Relaxed structures: Fe6CoGe

In Fe6CoGe, one Co atom in 4 was replaced by Al, Ga or Ir. All runs used one cell of 32 atoms, in which the atoms and the lattice relaxed.

Fe6CoGe (P4/mmm), spin-polarized, relaxed in r2SCAN:
{"group": "P4/mmm", "cell": {"a": 4.068, "c": 5.736}, "sites": [["Co", "1b", 0, 0, 0.5], ["Fe", "1a", 0, 0, 0], ["Fe", "1d", 0.5, 0.5, 0.5], ["Fe", "4i", 0, 0.5, 0.2597], ["Ge", "1c", 0.5, 0.5, 0]]}

Al substituting for Co in Fe6CoGe (P4/mmm), 1 in 4, spin-polarized, relaxed in r2SCAN:
{"group": "I4/mmm", "cell": {"a": 8.134, "c": 11.525}, "sites": [["Al", "2a", 0, 0, 0], ["Co", "2b", 0, 0, 0.5], ["Co", "4c", 0, 0.5, 0], ["Fe", "4d", 0, 0.5, 0.25], ["Fe", "4e", 0, 0, 0.2475], ["Fe", "8h", 0.247, 0.247, 0], ["Fe", "16n", 0, 0.2499, 0.3806], ["Fe", "16n", 0, 0.2568, 0.1228], ["Ge", "8f", 0.25, 0.25, 0.25]]}

Al substituting for Co in Fe6CoGe (P4/mmm), 1 in 4, spin-polarized, relaxed in PBEsol:
{"group": "I4/mmm", "cell": {"a": 7.959, "c": 11.279}, "sites": [["Al", "2a", 0, 0, 0], ["Co", "2b", 0, 0, 0.5], ["Co", "4c", 0, 0.5, 0], ["Fe", "4d", 0, 0.5, 0.25], ["Fe", "4e", 0, 0, 0.2485], ["Fe", "8h", 0.2483, 0.2483, 0], ["Fe", "16n", 0, 0.2488, 0.3786], ["Fe", "16n", 0, 0.2547, 0.1249], ["Ge", "8f", 0.25, 0.25, 0.25]]}

Ga substituting for Co in Fe6CoGe (P4/mmm), 1 in 4, spin-polarized, relaxed in r2SCAN:
{"group": "I4/mmm", "cell": {"a": 8.071, "c": 11.712}, "sites": [["Co", "2b", 0, 0, 0.5], ["Co", "4c", 0, 0.5, 0], ["Fe", "4d", 0, 0.5, 0.25], ["Fe", "4e", 0, 0, 0.2487], ["Fe", "8h", 0.2471, 0.2471, 0], ["Fe", "16n", 0, 0.2501, 0.3806], ["Fe", "16n", 0, 0.2563, 0.1227], ["Ga", "2a", 0, 0, 0], ["Ge", "8f", 0.25, 0.25, 0.25]]}

Ga substituting for Co in Fe6CoGe (P4/mmm), 1 in 4, spin-polarized, relaxed in PBEsol:
{"group": "I4/mmm", "cell": {"a": 7.968, "c": 11.262}, "sites": [["Co", "2a", 0, 0, 0], ["Co", "4c", 0, 0.5, 0], ["Fe", "4d", 0, 0.5, 0.25], ["Fe", "4e", 0, 0, 0.2507], ["Fe", "8h", 0.2488, 0.2488, 0.5], ["Fe", "16n", 0, 0.249, 0.1215], ["Fe", "16n", 0, 0.2547, 0.3751], ["Ga", "2b", 0, 0, 0.5], ["Ge", "8f", 0.25, 0.25, 0.25]]}

Ir substituting for Co in Fe6CoGe (P4/mmm), 1 in 4, spin-polarized, relaxed in r2SCAN:
{"group": "I4/mmm", "cell": {"a": 8.179, "c": 11.515}, "sites": [["Co", "2a", 0, 0, 0], ["Co", "4c", 0, 0.5, 0], ["Fe", "4d", 0, 0.5, 0.25], ["Fe", "4e", 0, 0, 0.2502], ["Fe", "8h", 0.2499, 0.2499, 0.5], ["Fe", "16n", 0, 0.2492, 0.1198], ["Fe", "16n", 0, 0.256, 0.3774], ["Ge", "8f", 0.25, 0.25, 0.25], ["Ir", "2b", 0, 0, 0.5]]}

Ir substituting for Co in Fe6CoGe (P4/mmm), 1 in 4, spin-polarized, relaxed in PBEsol:
{"group": "I4/mmm", "cell": {"a": 7.975, "c": 11.353}, "sites": [["Co", "2b", 0, 0, 0.5], ["Co", "4c", 0, 0.5, 0], ["Fe", "4d", 0, 0.5, 0.25], ["Fe", "4e", 0, 0, 0.2505], ["Fe", "8h", 0.2497, 0.2497, 0], ["Fe", "16n", 0, 0.2495, 0.3787], ["Fe", "16n", 0, 0.2555, 0.125], ["Ge", "8f", 0.25, 0.25, 0.25], ["Ir", "2a", 0, 0, 0]]}
